TiZrBi (P4/nmm)

TiZrBi was derived from ScZrBi (P4/nmm) by replacing Sc by Ti.

PBEsol: plane-wave DFT (our DFT code), gave the structure
HSE06: hybrid DFT (our DFT code), relaxed for itself
PET-OMat-S: machine-learned potential, relaxed for itself
r2SCAN: meta-GGA DFT (our DFT code), relaxed for itself

Computing times, on virtual CPUs of a shared AMD EPYC server
Method | k-points | One run
PBEsol (our DFT code) | 9×9×5 | 22 s on 1 CPU
r2SCAN (our DFT code) | 9×9×5 | 23 s on 1 CPU
HSE06 (our DFT code) | 7×7×4 | 2.1 min on 4 CPUs
RPA@r2SCAN (VASP) | n/a | not given
PET-OMat-S | n/a | under 1 s on 1 CPU
PBEsol+DMFT (w2dynamics) | 8×8×6 | not given
One run is the wall time to compute the 6-atom cell from scratch, at fixed geometry with those k-points, plus any analysis of its bands, orbitals and charges, which differs between methods. The RPA's time for a cell covers about twenty starts of its program, on the primitive cell and several k-meshes, which count as one run. DMFT's k-points and times are for primitive cells, which can have fewer atoms, and one run covers its bands and all the iterations of its loop.

HSE06 tends to make a metal's bands too wide and its moments too large, so a GGA is often nearer to measurement. The density of states is a broadened average over interpolated bands, and can be 20% or more from the value at the Fermi level itself.

The crystal is tetragonal (P4/nmm). Its primitive cell in fractional coordinates:
a, b, c = 4.172, 4.172, 7.522 Å; α, β, γ = 90°, 90°, 90°
Ti 0.5 0 0.3211
Ti 0 0.5 0.6789
Zr 0 0 0
Zr 0.5 0.5 0
Bi 0.5 0 0.6969
Bi 0 0.5 0.3031

Property | Method and value
Formation energy (eV/atom) | PBEsol gives −0.193, HSE06 gives −0.186, PET-OMat-S gives −0.143, r2SCAN gives −0.199
Volume per atom (Å³) | PBEsol gives 21.82, HSE06 gives 22.23, PET-OMat-S gives 23.11, r2SCAN gives 22.58
Density of states at E_F (states/eV per atom) | PBEsol gives 1.33, HSE06 gives 0.86, r2SCAN gives 1.29
Highest phonon at Γ (cm⁻¹) | PBEsol gives 222, PET-OMat-S gives 210, r2SCAN gives 222

It has no band gap in PBEsol, and the states at the Fermi level are mainly Ti d and Zr d. It has none in HSE06 either. Dynamical mean-field theory (PBEsol+DMFT in w2dynamics; U = 3.7 eV and J = 0.57 eV on Ti d) describes the paramagnet at 600 K. Such results depend on U and J. The paramagnet is a metal whose quasiparticles are damped, so its mass enhancement is rough. It has a mass enhancement of 1.6 and unscreened d moments of up to 0.8 μB.

At 0 K, PBEsol finds it unstable against strain, though vdW-DF3-opt2 in the program Quantum ESPRESSO finds no imaginary vibration at the zone centre. The RPA's numerical error is about 5 meV per atom in a crystal with a clear gap and 15 in one without, or at times three times that, so it doesn't resolve smaller differences. In RPA@r2SCAN (VASP), at the PBEsol geometry and so with some strain energy, this crystal's formation energy from the elements is −0.248 eV/atom.